Relaxed structures: CoFe

One point defect at a time was put into CoFe: Fe vacancy; Co-on-Fe antisite; Fe-on-Co antisite. The perfect cell has 32 atoms. Its lattice was held, and the atoms relaxed.

A neutral Fe-on-Co antisite in CoFe (Pm-3m), 32-atom cell, spin-polarized, relaxed in PBEsol (VASP):
{"group": "Fm-3m", "cell": {"a": 11.189}, "sites": [["Co", "4b", 0, 0, 0.5], ["Co", "8c", 0.25, 0.25, 0.25], ["Co", "24d", 0, 0.25, 0.25], ["Co", "24e", 0, 0, 0.2505], ["Fe", "4a", 0, 0, 0], ["Fe", "32f", 0.1249, 0.1249, 0.1249], ["Fe", "32f", 0.1251, 0.1251, 0.3749]]}
